Relaxed structures: TiRu3O8

In TiRu3O8, every Ti atom was replaced by V, Zr or W. Each began in the structure of TiRu3O8, and the atoms and the lattice relaxed within its symmetry.

TiRu3O8 (Immm), relaxed in r2SCAN:
{"group": "Immm", "cell": {"a": 5.883, "b": 6.537, "c": 6.54}, "sites": [["O", "4g", 0, 0.1867, 0], ["O", "4h", 0, 0.2879, 0.5], ["O", "8m", 0.2408, 0.5, 0.1999], ["Ru", "2c", 0, 0, 0.5], ["Ru", "4e", 0.2379, 0.5, 0.5], ["Ti", "2d", 0, 0.5, 0]]}

TiRu3O8 (Immm), relaxed in PBEsol:
{"group": "Immm", "cell": {"a": 5.766, "b": 6.564, "c": 6.574}, "sites": [["O", "4i", 0, 0, 0.1865], ["O", "4j", 0, 0.5, 0.285], ["O", "8n", 0.2404, 0.2019, 0.5], ["Ru", "2d", 0, 0.5, 0], ["Ru", "4e", 0.2344, 0.5, 0.5], ["Ti", "2c", 0, 0, 0.5]]}

VRu3O8 (Immm), relaxed in PBEsol:
{"group": "Immm", "cell": {"a": 5.674, "b": 6.543, "c": 6.566}, "sites": [["O", "4i", 0, 0, 0.1968], ["O", "4j", 0, 0.5, 0.2838], ["O", "8n", 0.2325, 0.2007, 0.5], ["Ru", "2d", 0, 0.5, 0], ["Ru", "4e", 0.236, 0.5, 0.5], ["V", "2c", 0, 0, 0.5]]}

ZrRu3O8 (Immm), relaxed in r2SCAN:
{"group": "Immm", "cell": {"a": 6.199, "b": 6.527, "c": 6.547}, "sites": [["O", "4g", 0, 0.1848, 0], ["O", "4h", 0, 0.303, 0.5], ["O", "8m", 0.2396, 0, 0.2957], ["Ru", "2c", 0, 0, 0.5], ["Ru", "4e", 0.2481, 0.5, 0.5], ["Zr", "2d", 0, 0.5, 0]]}

ZrRu3O8 (Immm), relaxed in PBEsol:
{"group": "Immm", "cell": {"a": 6.102, "b": 6.529, "c": 6.573}, "sites": [["O", "4g", 0, 0.1821, 0], ["O", "4h", 0, 0.2986, 0.5], ["O", "8m", 0.241, 0, 0.2951], ["Ru", "2c", 0, 0, 0.5], ["Ru", "4e", 0.2453, 0.5, 0.5], ["Zr", "2d", 0, 0.5, 0]]}

WRu3O8 (Immm), relaxed in PBEsol:
{"group": "Immm", "cell": {"a": 5.718, "b": 6.602, "c": 6.721}, "sites": [["O", "4g", 0, 0.2023, 0], ["O", "4h", 0, 0.2851, 0.5], ["O", "8m", 0.2351, 0.5, 0.2045], ["Ru", "2c", 0, 0, 0.5], ["Ru", "4e", 0.2367, 0.5, 0.5], ["W", "2d", 0, 0.5, 0]]}

ZrRu3O8 (Immm), held on the lattice of TiRu3O8, relaxed in r2SCAN:
{"group": "Immm", "cell": {"a": 5.906, "b": 6.521, "c": 6.529}, "sites": [["O", "4g", 0, 0.1838, 0], ["O", "4h", 0, 0.2927, 0.5], ["O", "8m", 0.2421, 0, 0.2928], ["Ru", "2c", 0, 0, 0.5], ["Ru", "4e", 0.2419, 0.5, 0.5], ["Zr", "2d", 0, 0.5, 0]]}

ZrRu3O8 (Immm), held on the lattice of TiRu3O8, relaxed in PBEsol:
{"group": "Immm", "cell": {"a": 5.765, "b": 6.564, "c": 6.575}, "sites": [["O", "4i", 0, 0, 0.1828], ["O", "4j", 0, 0.5, 0.2871], ["O", "8n", 0.244, 0.2908, 0], ["Ru", "2d", 0, 0.5, 0], ["Ru", "4e", 0.2367, 0.5, 0.5], ["Zr", "2c", 0, 0, 0.5]]}
